Relaxed structures from a DFT study of interstitial Cr in TiO2 (P42/mnm)

They can include metastable forms and reference structures, such as a clean host or a free molecule. Learned potentials proposed many of the starting structures, and made any amorphous part.

A periodic cell (CrO128Ti64, charge +5, atomic moments summing to 0.9 μB), relaxed in r2SCAN:
193
Lattice="-9.1927 -9.1927 0 9.1927 -9.1927 0 0 -9.1927 11.8124" pbc="T T T"
O 1.395 -16.957 0.003
O -1.389 -15.185 0.002
Ti -0.043 -13.732 0.015
O -3.229 -12.362 0
O 6.025 -12.371 0.024
O -6 -10.607 0.033
O -1.427 -10.589 0.023
O 3.217 -10.597 0.001
Ti -0.038 -9.202 0.014
Ti 4.644 -9.225 0.018
O 5.99 -7.787 0.01
O 3.212 -6.006 0.003
Ti -4.557 -4.577 0.021
O 1.391 -3.185 0.029
O -1.352 -1.412 0.004
Ti 2.277 -15.999 1.442
Ti 2.314 -6.968 1.441
Ti -2.306 -6.904 1.393
O 0.934 -5.528 1.435
O -0.923 -17.498 1.455
Ti -2.28 -16.079 1.487
O -3.658 -14.656 1.45
O 0.899 -14.64 1.467
O -5.541 -12.917 1.501
O -0.962 -12.888 1.501
O 3.708 -12.882 1.477
Ti -6.942 -11.543 1.451
Ti 2.298 -11.489 1.494
Ti 7.016 -11.515 1.48
Ti -2.417 -11.444 1.471
O 0.9 -10.087 1.473
O 5.565 -10.08 1.499
O -8.222 -10.039 1.515
O -3.709 -10.03 1.483
O -5.544 -8.273 1.457
O -0.908 -8.291 1.476
O 3.709 -8.32 1.47
O -3.679 -5.489 1.477
O -0.905 -3.763 1.468
Ti 0.008 -18.221 2.914
O -3.215 -16.958 2.946
O 1.375 -16.89 2.941
O 3.216 -15.162 2.947
Ti -4.59 -13.927 2.881
Ti -0.005 -13.775 2.926
O 6.015 -12.368 2.932
O -1.405 -10.596 2.93
Ti 0.015 -9.185 2.949
Ti 4.611 -9.191 2.928
Ti -4.603 -8.963 2.889
O 1.403 -7.807 2.945
O -1.395 -6.027 2.937
O 3.221 -6.038 2.948
Ti 0.024 -4.799 2.88
O -1.376 -15.196 2.951
Ti 4.597 -13.784 2.952
O -7.943 -12.369 2.953
O 1.393 -12.378 2.956
O 3.213 -10.588 2.955
O -3.195 -7.759 2.958
O -3.413 -12.245 3.074
O -5.793 -10.668 3.078
O 8.023 -10.714 3.068
Ti 0.473 -20.783 4.433
O 1.01 -19.053 4.431
O -0.94 -17.475 4.431
O 3.675 -17.446 4.43
Ti -2.305 -16.081 4.429
Ti 2.286 -16.002 4.428
O -3.669 -14.671 4.428
O 5.526 -14.668 4.429
O 0.906 -14.646 4.43
O -5.544 -12.997 4.424
O 8.311 -12.951 4.43
O -0.93 -12.9 4.43
O 3.719 -12.873 4.429
Ti -2.119 -11.475 4.428
Ti 2.307 -11.48 4.43
Ti 6.741 -11.498 4.432
Cr -5.011 -11.36 4.436
O -3.7 -10.054 4.428
O 0.889 -10.094 4.429
O 5.542 -10.071 4.429
O -0.908 -8.292 4.428
O 3.707 -8.315 4.428
Ti 2.336 -6.96 4.43
Ti -2.269 -6.866 4.428
O 0.918 -5.546 4.427
O -1.172 -19.909 5.794
O -3.421 -12.244 5.776
O -5.798 -10.668 5.781
O 1.252 -21.564 5.91
Ti -4.579 -18.389 5.932
O -3.216 -16.958 5.913
O 6 -16.95 5.901
O 1.376 -16.887 5.919
O -5.972 -15.226 5.908
O -1.377 -15.196 5.909
O 3.217 -15.161 5.911
Ti -0.002 -13.784 5.928
Ti 4.6 -13.777 5.906
O 1.391 -12.379 5.903
O 6.013 -12.367 5.928
O -1.406 -10.594 5.926
O 3.212 -10.588 5.905
Ti 0.018 -9.177 5.906
O 1.405 -7.805 5.912
O -1.393 -6.026 5.92
Ti 0.027 -18.217 5.953
Ti 4.608 -18.163 5.978
Ti -4.568 -13.919 5.968
Ti 0.034 -4.808 5.97
O 0.973 -19.23 7.344
O -0.906 -22.15 7.39
Ti -2.154 -20.711 7.377
Ti 2.257 -20.742 7.414
O -3.63 -19.27 7.361
O -5.484 -17.511 7.388
O -0.923 -17.499 7.406
O 3.653 -17.466 7.401
Ti -6.859 -16.148 7.413
Ti -2.279 -16.084 7.374
Ti 2.296 -15.991 7.418
O -8.258 -14.721 7.423
O -3.658 -14.655 7.406
O 5.514 -14.679 7.381
O 0.9 -14.64 7.392
O -5.541 -12.915 7.358
O -0.963 -12.886 7.355
O 3.705 -12.881 7.382
Ti 2.293 -11.488 7.364
Ti -2.378 -11.444 7.401
O 0.898 -10.085 7.385
O -3.709 -10.032 7.373
O -0.907 -8.289 7.383
Ti 6.891 -16.089 7.466
O -3.168 -21.562 8.837
O 1.392 -21.572 8.833
O 3.195 -19.8 8.828
Ti -4.544 -18.421 8.837
O -3.204 -16.977 8.85
Ti 4.647 -13.759 8.836
Ti -0.033 -13.738 8.846
O -1.425 -10.589 8.836
Ti -0.02 -9.186 8.845
Ti 0 -23.006 8.909
O -1.352 -19.796 8.854
Ti 0.062 -18.39 8.887
Ti 4.561 -18.397 8.901
O -7.792 -16.99 8.866
O 1.398 -16.957 8.854
O 5.981 -16.979 8.871
O -5.979 -15.198 8.856
O -1.389 -15.184 8.856
O 3.213 -15.17 8.869
O 7.804 -15.2 8.877
Ti -4.631 -13.764 8.903
O -3.229 -12.361 8.858
O 1.386 -12.368 8.861
O 3.215 -10.595 8.858
O -0.907 -22.071 10.333
O 3.694 -22.07 10.345
Ti -2.298 -20.674 10.329
O -3.691 -19.284 10.338
O 0.912 -19.285 10.343
O 5.504 -19.284 10.334
O -5.5 -17.496 10.322
O -0.897 -17.496 10.323
O 3.697 -17.497 10.35
O 8.295 -17.497 10.348
Ti -6.888 -16.08 10.337
Ti -2.302 -16.092 10.29
Ti 2.306 -16.081 10.335
O -3.688 -14.665 10.329
O 0.903 -14.668 10.316
O 5.504 -14.667 10.342
O -0.907 -12.88 10.336
O 3.693 -12.876 10.325
Ti -2.299 -11.485 10.345
Ti 2.316 -11.469 10.299
O 0.912 -10.091 10.329
O 0.903 -23.862 10.353
Ti 2.314 -20.663 10.374
Ti 6.892 -16.098 10.382
O 1.388 -21.563 11.811
Ti -9.137 -18.4 11.788
Ti -4.64 -18.394 11.767
O -3.214 -16.98 11.798
O 1.4 -16.992 11.802
O -5.981 -15.17 11.804
O -1.389 -15.2 11.796
Ti -0.004 -13.809 11.764
Ti 4.556 -13.771 11.764

A periodic cell (CrO52Ti26, charge +5, atomic moments summing to 0.9 μB), relaxed in r2SCAN:
79
Lattice="9.1927 0 -2.9531 0 4.5963 -8.8593 4.5963 9.1927 0" pbc="T T T"
O 8.308 5.425 -10.351
Ti 7.004 6.818 -10.336
O 10.089 8.29 -10.345
O 8.259 10.045 -10.311
Ti 11.525 11.452 -10.317
O 10.131 12.855 -10.335
O 6.01 5.989 -8.889
O 10.571 5.986 -8.873
O 7.82 7.749 -8.864
Ti 4.715 9.209 -8.885
O 6 10.622 -8.865
O 7.852 12.342 -8.86
Ti 4.712 4.501 -8.82
Ti 9.194 4.509 -8.837
O 3.308 7.775 -8.764
Ti 9.219 9.096 -8.813
O 10.605 10.561 -8.82
O 12.417 12.33 -8.834
Ti 4.618 13.6 -8.797
O 0.957 3.696 -7.374
O 3.656 5.449 -7.436
O 8.247 5.443 -7.397
Ti 11.448 6.848 -7.417
Ti 6.826 6.918 -7.408
O 5.539 8.32 -7.369
O 10.095 8.269 -7.355
O 8.283 10.043 -7.378
O 3.708 10.08 -7.389
Ti 6.972 11.415 -7.431
Ti 11.468 11.379 -7.401
O 5.571 3.71 -7.333
Ti 2.282 6.934 -7.321
O 12.884 10.021 -7.348
Ti 9.16 4.749 -5.965
O 3.226 3.187 -5.911
Ti 4.55 4.704 -5.944
O 5.963 6.013 -5.917
O 10.564 5.989 -5.89
O 7.815 7.74 -5.91
O 3.172 7.765 -5.926
Ti 9.123 9.134 -5.867
Ti 4.608 9.288 -5.935
O 5.997 10.612 -5.892
O 10.541 10.597 -5.919
O 8.049 3.007 -5.707
Cr 9.324 2.178 -4.628
Ti 2.373 2.383 -4.528
Ti 6.906 6.849 -4.46
O 5.521 8.274 -4.463
Ti 6.56 2.28 -4.391
O 0.915 3.708 -4.403
O 5.49 3.749 -4.441
O 10.183 3.727 -4.411
O 8.254 5.445 -4.422
O 3.67 5.493 -4.431
Ti 11.452 6.807 -4.389
O 10.116 8.288 -4.427
O 12.795 10.005 -4.395
O 8.259 10.059 -4.393
O 7.95 3.038 -3.087
O 3.238 3.175 -2.986
O 7.829 7.747 -2.968
O 12.412 7.723 -2.952
Ti 4.539 8.885 -3.046
Ti 9.217 9.095 -2.964
O 5.938 1.402 -2.894
Ti 4.633 4.684 -2.929
Ti 9.13 4.673 -2.872
O 5.978 6.028 -2.949
O 10.562 5.987 -2.931
O 3.18 7.699 -2.936
O 1.149 1.52 -2.833
O 3.695 0.821 -1.459
O 5.536 3.711 -1.502
O 3.676 5.449 -1.458
Ti 6.94 6.941 -1.488
O 5.533 8.304 -1.494
Ti 2.752 2.363 -1.406
O 1.209 1.543 -0.233

A periodic cell (CrO128Ti64, charge +5, atomic moments summing to 0.9 μB), relaxed in r2SCAN:
193
Lattice="-9.1927 -9.1927 0 9.1927 -9.1927 0 0 -9.1927 11.8124" pbc="T T T"
Ti -4.596 -13.747 0.041
O 1.375 -12.374 0.007
O 5.998 -12.38 0.015
O -1.399 -10.593 0.007
O 3.196 -10.6 0.003
Ti -4.58 -9.228 0.044
Ti 4.56 -9.24 0.006
O -3.226 -7.794 0.002
Ti -4.528 -4.545 0.021
O 1.386 -3.182 0.003
O -1.376 -1.431 0
O 3.269 -15.174 0.124
Ti -0.05 -13.66 0.081
O 5.953 -7.784 0.062
Ti 0.017 -0.178 0.074
O -3.633 -14.663 1.448
O -5.575 -8.312 1.449
Ti -2.307 -6.898 1.447
Ti 2.315 -6.888 1.429
O -0.871 -17.509 1.459
Ti -2.202 -16.11 1.522
O 0.886 -14.669 1.471
O -5.49 -12.903 1.489
O -0.951 -12.905 1.491
O 3.699 -12.875 1.484
Ti -6.854 -11.522 1.47
Ti -2.343 -11.464 1.467
Ti 2.301 -11.491 1.521
Ti 6.908 -11.488 1.543
O -8.236 -10.068 1.493
O -3.71 -10.076 1.492
O 0.908 -10.088 1.472
O 5.504 -10.1 1.472
O -0.903 -8.293 1.47
O 3.687 -8.309 1.48
O -3.676 -5.467 1.493
O 0.901 -5.493 1.469
O -0.912 -3.701 1.476
Ti 2.246 -16.048 1.597
O -3.167 -16.985 2.924
O 3.177 -15.185 2.945
Ti 4.593 -13.755 2.95
O -7.801 -12.388 2.94
O -1.395 -10.588 2.933
Ti 0.012 -9.205 2.914
Ti 4.618 -9.196 2.936
O -3.221 -7.783 2.945
O 1.39 -7.789 2.935
O -1.393 -6.004 2.95
O 3.214 -6.002 2.937
Ti -0.007 -4.584 2.926
Ti -0.004 -18.386 3.022
O 1.377 -16.973 2.981
O -1.375 -15.198 2.962
Ti -4.536 -13.824 2.964
Ti 0.017 -13.789 3.02
O -3.203 -12.378 2.956
O 1.391 -12.387 2.956
O 5.992 -12.377 2.967
O -5.992 -10.599 2.959
O 3.205 -10.596 2.961
O 7.807 -10.59 2.958
Ti -4.655 -9.154 2.978
Ti 2.285 -6.909 4.331
O 0.902 -19.284 4.439
O -0.905 -17.492 4.443
O 3.688 -17.474 4.447
O -3.688 -14.695 4.437
O 0.904 -14.681 4.446
O 5.504 -14.697 4.425
O -5.493 -12.901 4.416
O -0.905 -12.885 4.435
O 3.703 -12.902 4.445
O 8.288 -12.896 4.431
Ti -6.899 -11.525 4.403
Ti -2.281 -11.445 4.39
O -3.701 -10.075 4.419
O 0.901 -10.084 4.428
O 5.497 -10.076 4.44
O -0.909 -8.298 4.415
O 3.691 -8.282 4.413
Ti -2.292 -6.884 4.367
O 0.906 -5.494 4.416
Ti -2.302 -16.099 4.463
Ti 2.294 -16.081 4.507
Ti 2.305 -11.488 4.454
Ti 6.898 -11.491 4.473
Ti -0.003 -9.14 5.846
O 1.391 -21.582 5.912
O -1.398 -19.784 5.922
Ti -0.001 -18.386 5.943
O -3.219 -16.979 5.91
O 1.395 -16.979 5.918
O -5.995 -15.172 5.881
O -1.402 -15.193 5.908
O 3.218 -15.192 5.923
Ti -0.022 -13.789 5.941
Ti 4.644 -13.824 5.888
Ti -4.579 -13.746 5.902
O -3.207 -12.383 5.883
O 1.397 -12.392 5.912
O 5.987 -12.38 5.91
O -5.99 -10.598 5.897
O -1.402 -10.593 5.912
O 3.203 -10.595 5.908
Ti -4.607 -9.229 5.919
Ti 4.558 -9.165 5.872
O -3.185 -7.804 5.922
O 1.386 -7.768 5.903
O -1.38 -6.023 5.91
Ti 0.01 -4.638 5.859
Ti -6.854 -15.992 7.245
Ti 2.298 -20.664 7.34
Ti 6.885 -16.16 7.302
Ti -2.325 -11.514 7.313
O -0.952 -22.097 7.367
Ti -2.338 -20.641 7.393
O -3.71 -19.264 7.37
O 0.908 -19.278 7.39
O -5.56 -17.482 7.406
O -0.906 -17.484 7.39
O 3.694 -17.499 7.385
Ti -2.32 -16.079 7.399
Ti 2.309 -16.084 7.418
O -8.29 -14.656 7.398
O -3.706 -14.675 7.379
O 0.898 -14.687 7.391
O 5.565 -14.677 7.414
O -5.505 -12.883 7.379
O -0.921 -12.893 7.388
O 3.706 -12.908 7.37
Ti 2.328 -11.546 7.376
O -3.696 -10.105 7.386
O 0.936 -10.096 7.355
O -0.897 -8.342 7.407
Ti -0.018 -22.776 8.789
Ti -4.598 -18.416 8.817
O 5.98 -16.972 8.831
O -5.999 -15.187 8.82
Ti 4.591 -13.744 8.832
Ti -0.04 -9.469 8.759
O -3.22 -21.554 8.864
O 1.39 -21.555 8.86
O -1.395 -19.787 8.854
O 3.202 -19.792 8.868
Ti 0.002 -18.37 8.869
Ti 4.554 -18.426 8.862
O -3.224 -16.986 8.857
O 1.403 -16.983 8.868
O -1.416 -15.187 8.867
O 3.216 -15.186 8.861
Ti -0.005 -13.795 8.869
Ti -4.576 -13.732 8.851
O -3.214 -12.394 8.866
O 1.383 -12.381 8.853
O -1.417 -10.649 8.859
O 3.211 -10.609 8.856
O -8.054 -16.837 8.972
O 8.061 -15.351 9.042
Cr 0.111 -25.361 10.14
O -0.925 -22.091 10.334
O 3.673 -22.097 10.349
Ti -2.313 -20.636 10.335
O -3.7 -19.263 10.332
O 0.902 -19.282 10.336
O 5.514 -19.283 10.343
O -5.53 -17.506 10.337
O -0.911 -17.489 10.336
O 3.715 -17.479 10.338
Ti -2.309 -16.094 10.328
Ti 2.31 -16.077 10.331
O -3.751 -14.714 10.34
O 0.904 -14.682 10.335
O 5.508 -14.649 10.334
O -0.916 -12.893 10.337
O 3.687 -12.9 10.333
Ti 2.324 -11.516 10.33
O 0.917 -10.068 10.317
O 0.999 -23.816 10.354
Ti 2.305 -20.673 10.357
O 8.191 -17.552 10.368
Ti 6.577 -16.131 10.381
Ti -6.475 -15.96 10.424
Ti -2.336 -11.54 10.355
O 1.21 -26.01 11.583
O -1.233 -24.518 11.659
O -3.222 -21.554 11.805
O -5.979 -19.806 11.804
Ti 0.001 -18.376 11.803
O 1.403 -16.982 11.802
O -1.412 -15.187 11.801
O 3.217 -15.185 11.808
Ti 0.005 -13.797 11.807

A periodic cell (CrO52Ti26, charge +5, atomic moments summing to 0.9 μB), relaxed in r2SCAN:
79
Lattice="9.1927 0 -2.9531 0 4.5963 -8.8593 4.5963 9.1927 0" pbc="T T T"
O 8.291 5.498 -10.366
O 8.298 10.055 -10.364
O 10.077 12.926 -10.37
Ti 6.917 6.88 -10.321
O 10.146 8.313 -10.32
Ti 11.45 11.543 -10.332
Ti 9.155 4.681 -8.915
O 1.388 6.032 -8.858
O 10.572 6.022 -8.857
O 3.238 7.764 -8.857
Ti 9.186 9.175 -8.858
O 6.007 10.593 -8.899
O 10.563 10.619 -8.885
O 7.803 12.372 -8.874
O 12.358 12.4 -8.909
Ti 4.617 4.509 -8.82
O 6.013 5.986 -8.832
O 7.812 7.767 -8.845
Ti 4.698 9.087 -8.823
O 3.641 10.067 -7.453
O 0.905 3.724 -7.388
O 5.488 3.7 -7.364
O 3.688 5.474 -7.387
O 8.292 5.458 -7.366
Ti 2.367 6.828 -7.396
Ti 6.896 6.822 -7.412
Ti 11.463 6.958 -7.428
O 10.08 8.342 -7.363
O 8.237 10.078 -7.41
O 12.844 10.127 -7.395
Ti 11.467 11.508 -7.432
Ti 6.813 11.551 -7.385
O 5.545 8.317 -7.326
Ti 9.224 4.408 -6.017
Ti 4.49 9.301 -5.957
Ti 9.158 9.394 -5.994
O 3.202 3.164 -5.921
O 7.808 3.174 -5.91
Ti 4.501 4.568 -5.871
O 5.946 6.013 -5.93
O 3.181 7.796 -5.881
O 5.948 10.625 -5.923
O 10.569 10.624 -5.906
O 10.396 6.148 -5.742
O 7.98 7.645 -5.735
Ti 2.279 2.246 -4.45
O 0.935 3.715 -4.471
Cr 9.182 6.902 -4.48
Ti 6.895 2.301 -4.434
O 5.513 3.715 -4.447
O 10.122 3.726 -4.439
O 3.65 5.474 -4.394
O 8.229 5.457 -4.417
Ti 6.491 6.934 -4.42
Ti 11.88 6.865 -4.428
O 10.154 8.336 -4.422
O 5.447 8.384 -4.449
O 8.254 10.07 -4.437
O 12.865 10.082 -4.418
O 10.414 6.141 -3.143
O 7.965 7.659 -3.146
O 1.364 1.449 -2.956
O 5.967 1.433 -2.961
O 3.221 3.155 -2.964
O 7.817 3.173 -2.96
Ti 4.599 4.49 -2.974
O 3.223 7.789 -2.99
Ti 9.239 4.425 -2.878
O 5.947 6.009 -2.918
O 12.441 7.778 -2.928
Ti 4.582 9.303 -2.938
Ti 9.141 9.378 -2.858
Ti 2.312 2.358 -1.466
O 5.533 3.67 -1.481
O 3.732 5.412 -1.466
Ti 6.945 6.822 -1.45
O 5.531 8.327 -1.528
O 3.649 0.885 -1.446
Ti 0.094 0.014 -0.05

A periodic cell (CrO128Ti64, charge +5, atomic moments summing to 0.9 μB), relaxed in r2SCAN:
193
Lattice="-9.1927 -9.1927 0 9.1927 -9.1927 0 0 -9.1927 11.8124" pbc="T T T"
Ti -4.657 -13.741 0.024
Ti 4.648 -9.241 0.026
O -3.206 -7.786 0.005
O 5.985 -7.788 0.005
O -5.989 -6 0.006
O 3.202 -6.002 0.005
O 1.376 -3.181 0.005
O -1.38 -1.413 0.006
Ti 0.021 -18.403 0.072
Ti -0.015 -4.58 0.073
Ti -2.303 -16.069 1.444
Ti -2.295 -11.484 1.415
Ti 2.284 -11.498 1.417
Ti 2.296 -6.917 1.445
O -0.906 -17.488 1.481
Ti 2.3 -16.099 1.506
O -3.703 -14.671 1.467
O 0.9 -14.685 1.471
O -5.504 -12.876 1.491
O -0.911 -12.893 1.456
O 3.69 -12.874 1.458
Ti -6.898 -11.491 1.529
Ti 6.899 -11.488 1.53
O -8.288 -10.087 1.494
O -3.695 -10.105 1.46
O 0.903 -10.088 1.458
O 5.497 -10.106 1.494
O -5.495 -8.31 1.484
O -0.907 -8.296 1.47
O 3.696 -8.311 1.468
Ti -2.303 -6.879 1.504
O -3.702 -5.477 1.484
O 0.901 -5.493 1.482
O -0.908 -3.7 1.492
O -3.21 -16.982 2.945
O 3.201 -15.191 2.947
Ti -0.029 -13.765 2.88
Ti 4.542 -13.744 2.922
O 1.373 -12.371 2.948
O -1.384 -10.61 2.948
Ti -4.542 -9.238 2.924
Ti 0.012 -9.216 2.881
O -3.207 -7.787 2.947
O 3.201 -6.001 2.945
Ti -0.02 -18.377 2.992
O 1.394 -16.985 2.96
O -1.399 -15.189 2.955
Ti -4.593 -13.822 2.965
O -7.797 -12.384 2.956
O -3.181 -12.395 2.969
O 5.973 -12.382 2.958
O -5.977 -10.599 2.96
O 3.17 -10.586 2.969
O 7.792 -10.596 2.957
Ti 4.588 -9.168 2.965
O 1.39 -7.793 2.955
O -1.4 -5.995 2.961
Ti 0.004 -4.603 2.992
Ti -2.28 -11.545 4.348
Ti 2.262 -11.433 4.348
O 0.897 -19.284 4.434
O -0.916 -17.487 4.435
O 3.702 -17.499 4.403
Ti -2.316 -16.097 4.381
Ti 2.333 -16.132 4.427
O -3.695 -14.695 4.433
O 0.95 -14.678 4.399
O 5.485 -14.671 4.402
O -5.497 -12.9 4.429
O -0.89 -12.925 4.446
O 8.289 -12.889 4.434
O 0.879 -10.055 4.446
O 5.489 -10.082 4.429
O -0.958 -8.301 4.399
O 3.686 -8.285 4.434
Ti 2.297 -6.878 4.38
Ti -2.348 -6.85 4.429
O 0.907 -5.493 4.435
O 3.63 -12.9 4.46
Ti -6.89 -11.49 4.452
Ti 6.871 -11.488 4.456
O -3.637 -10.079 4.461
Ti 0.027 -13.988 5.799
Ti -0.037 -8.989 5.802
Ti -0.003 -22.967 5.915
O -1.412 -19.785 5.912
Ti -0.007 -18.393 5.916
Ti -4.573 -18.332 5.903
Ti 4.563 -18.331 5.862
O -3.202 -16.981 5.91
O 1.387 -16.977 5.895
O 5.972 -16.962 5.904
O -5.998 -15.193 5.91
O -1.387 -15.208 5.904
O 3.215 -15.21 5.904
Ti -4.646 -13.827 5.904
Ti 4.605 -13.842 5.857
O -7.787 -12.389 5.913
O -3.21 -12.385 5.871
O 5.976 -12.397 5.902
O -5.982 -10.583 5.903
O 3.202 -10.595 5.87
O 1.38 -7.773 5.906
O -1.395 -6.003 5.896
O 1.196 -12.24 6.077
O -1.205 -10.741 6.079
Cr -0.008 -11.487 7.329
O -0.909 -22.087 7.383
Ti -2.313 -20.695 7.378
Ti 2.308 -20.671 7.382
O -3.731 -19.301 7.381
O 0.904 -19.279 7.38
O -5.514 -17.488 7.384
O -0.908 -17.486 7.382
O 3.681 -17.487 7.381
Ti -6.886 -16.071 7.389
Ti -2.31 -16.102 7.387
Ti 2.307 -16.118 7.383
Ti 6.88 -16.057 7.378
O -8.29 -14.688 7.381
O -3.683 -14.684 7.385
O 0.911 -14.673 7.377
O 5.505 -14.685 7.38
O -5.467 -12.871 7.381
O -0.976 -12.935 7.4
O 3.71 -12.943 7.381
Ti -2.679 -11.499 7.399
Ti 2.667 -11.481 7.397
O -3.718 -10.036 7.381
O 0.972 -10.047 7.398
O -0.916 -8.307 7.378
O 1.218 -12.252 8.671
O -1.224 -10.728 8.667
Ti 0.002 -22.975 8.848
O 1.406 -21.581 8.849
O -1.411 -19.784 8.849
Ti -0.002 -18.398 8.848
O -3.218 -21.589 8.859
O 3.211 -19.776 8.86
Ti -4.546 -18.349 8.862
Ti 4.581 -18.331 8.91
O -7.819 -16.964 8.862
O -3.198 -16.979 8.857
O 1.389 -16.976 8.867
O 5.971 -16.963 8.857
O -5.999 -15.193 8.857
O -1.377 -15.207 8.861
O 3.215 -15.211 8.857
O 7.799 -15.197 8.867
Ti -4.632 -13.841 8.863
Ti 4.622 -13.841 8.902
O -3.226 -12.384 8.909
O 3.221 -10.596 8.906
Ti 0.05 -13.973 8.956
Ti -0.047 -9.007 8.961
O 0.909 -23.878 10.33
O -0.903 -22.083 10.328
O 3.692 -22.094 10.337
Ti -2.309 -20.687 10.306
Ti 2.313 -20.683 10.304
O -3.696 -19.27 10.337
O 0.898 -19.284 10.329
O 5.557 -19.267 10.304
O -5.502 -17.477 10.33
O -0.912 -17.488 10.329
Ti 2.344 -16.126 10.332
Ti 6.852 -16.044 10.335
O -3.693 -14.695 10.329
O -0.879 -12.918 10.317
O 3.63 -12.906 10.302
O 0.875 -10.062 10.316
O 3.701 -17.501 10.361
O 8.233 -17.497 10.365
Ti -6.887 -16.083 10.384
Ti -2.297 -16.096 10.382
O 0.956 -14.676 10.366
O 5.485 -14.675 10.359
Ti -2.244 -11.542 10.409
Ti 2.25 -11.448 10.404
O 1.392 -26.179 11.81
O -1.4 -24.38 11.802
Ti 0.014 -22.992 11.771
O -3.22 -21.574 11.802
O 1.393 -21.577 11.805
O -6.023 -19.78 11.787
O -1.399 -19.789 11.805
O 3.213 -19.792 11.804
Ti -4.61 -18.357 11.797
Ti -0.009 -18.374 11.772
O 1.393 -16.986 11.801
O -1.394 -15.186 11.81
Ti -4.59 -13.807 11.796
O -3.173 -12.392 11.788

A periodic cell (CrO52Ti26, charge +3, atomic moments summing to 2.7 μB), relaxed in r2SCAN:
79
Lattice="9.1927 0 -2.9531 0 4.5963 -8.8593 4.5963 9.1927 0" pbc="T T T"
O 8.299 5.488 -10.34
Ti 6.921 6.86 -10.281
O 10.129 8.306 -10.322
O 8.292 10.058 -10.346
Ti 11.453 11.512 -10.341
O 10.097 12.919 -10.347
Ti 0.106 4.616 -8.87
Ti 9.169 4.622 -8.876
O 6.013 10.6 -8.881
O 10.57 10.607 -8.869
O 7.817 12.374 -8.86
O 12.375 12.389 -8.892
Ti 4.619 4.574 -8.83
O 1.398 6.025 -8.848
O 6.015 5.996 -8.812
O 10.571 6.011 -8.846
O 3.243 7.769 -8.841
O 7.818 7.776 -8.836
Ti 4.691 9.129 -8.828
Ti 9.197 9.187 -8.845
O 0.929 3.72 -7.372
O 5.495 3.705 -7.366
O 3.673 5.469 -7.377
O 8.291 5.467 -7.359
Ti 2.356 6.892 -7.361
Ti 6.939 6.876 -7.355
Ti 11.425 6.893 -7.381
O 10.097 8.327 -7.363
O 3.648 10.06 -7.418
O 8.265 10.076 -7.384
O 12.858 10.109 -7.38
Ti 6.857 11.505 -7.389
Ti 11.462 11.518 -7.418
O 5.547 8.325 -7.332
O 7.826 3.143 -5.911
O 3.206 3.163 -5.902
Ti 9.182 4.457 -5.937
Ti 4.504 4.572 -5.883
O 5.917 6.016 -5.947
O 3.186 7.785 -5.87
Ti 4.51 9.261 -5.922
Ti 9.204 9.337 -5.921
O 5.955 10.617 -5.911
O 10.563 10.648 -5.909
O 10.455 6.133 -5.762
O 7.936 7.655 -5.758
Ti 2.261 2.263 -4.44
Ti 6.903 2.302 -4.418
O 0.923 3.711 -4.439
O 5.525 3.721 -4.431
O 10.136 3.711 -4.424
O 8.157 5.335 -4.425
O 3.647 5.461 -4.393
Ti 6.542 6.86 -4.417
Cr 9.193 6.893 -4.424
Ti 11.852 6.928 -4.427
O 5.478 8.346 -4.438
O 10.233 8.451 -4.423
O 8.254 10.076 -4.423
O 12.865 10.068 -4.412
O 10.454 6.132 -3.091
O 7.935 7.659 -3.089
O 3.221 3.162 -2.952
Ti 4.595 4.498 -2.957
O 3.269 7.776 -3.004
O 1.38 1.432 -2.938
O 5.971 1.454 -2.937
O 7.828 3.14 -2.937
Ti 9.193 4.464 -2.913
O 5.927 6.013 -2.889
O 12.473 7.77 -2.898
Ti 4.59 9.278 -2.933
Ti 9.205 9.331 -2.904
O 3.677 0.887 -1.453
Ti 2.328 2.329 -1.452
O 5.53 3.68 -1.465
O 3.72 5.443 -1.455
Ti 6.962 6.872 -1.466
O 5.548 8.329 -1.501

A periodic cell (CrO52Ti26, charge +6), relaxed in HSE06:
79
Lattice="9.1927 0 -2.9531 0 4.5963 -8.8593 4.5963 9.1927 0" pbc="T T T"
O 10.133 12.917 -10.381
O 8.306 5.4 -10.329
Ti 9.626 6.753 -10.341
Ti 6.632 6.975 -10.326
O 10.109 8.493 -10.349
O 8.232 10.117 -10.343
Ti 11.477 11.412 -10.328
Ti 4.704 4.456 -8.977
O 7.976 7.64 -8.982
O 1.215 5.998 -8.868
O 10.422 6.001 -8.864
Ti 4.672 9.513 -8.919
O 10.552 10.641 -8.852
O 6.031 10.67 -8.86
O 12.388 12.309 -8.86
O 7.848 12.415 -8.869
Ti 9.195 4.317 -8.821
O 5.874 6.119 -8.778
Ti 9.178 9.336 -8.848
O 3.388 7.706 -8.684
O 5.541 3.711 -7.38
O 8.274 5.36 -7.379
O 3.739 5.524 -7.385
Ti 11.35 6.739 -7.361
Ti 7.196 6.781 -7.425
Cr 4.135 7.108 -7.387
O 5.491 8.275 -7.406
O 10.12 8.32 -7.425
O 3.717 10.117 -7.38
O 8.283 10.08 -7.375
O 12.887 10.076 -7.387
Ti 7.054 11.603 -7.4
O 5.514 12.835 -7.396
Ti 11.444 11.48 -7.31
O 3.391 7.699 -6.089
O 5.885 6.105 -6.018
Ti 9.266 9.164 -5.952
O 7.816 3.123 -5.875
O 3.268 3.221 -5.907
O 10.558 5.984 -5.944
O 7.832 7.748 -5.939
O 10.596 10.598 -5.882
O 6.061 10.669 -5.911
Ti 9.193 4.441 -5.836
Ti 4.788 4.482 -5.8
Ti 4.739 9.489 -5.838
O 8.237 5.446 -4.481
O 3.676 5.456 -4.462
Ti 6.822 6.953 -4.503
O 5.493 8.344 -4.477
O 8.302 10.094 -4.454
Ti 7.032 2.17 -4.358
Ti 2.436 2.353 -4.39
O 0.94 3.658 -4.404
O 5.561 3.745 -4.369
O 10.112 3.718 -4.386
Ti 11.381 6.958 -4.422
O 10.091 8.317 -4.438
O 12.845 9.98 -4.447
Ti 4.499 4.657 -2.971
Ti 9.109 4.746 -2.996
O 10.542 6.042 -2.972
O 5.971 6.056 -2.988
O 3.156 7.737 -3.018
O 12.374 7.72 -2.972
O 7.787 7.797 -3.017
Ti 4.473 9.045 -2.995
Ti 9.097 9.257 -2.995
O 1.416 1.403 -2.936
O 5.962 1.446 -2.947
O 3.201 3.175 -2.895
O 7.951 3.054 -2.832
Ti 6.904 6.908 -1.607
O 3.69 0.867 -1.454
Ti 2.167 2.147 -1.526
O 5.496 3.795 -1.456
O 3.666 5.512 -1.484
O 5.491 8.279 -1.521
Ti 4.59 8.956 -0.046
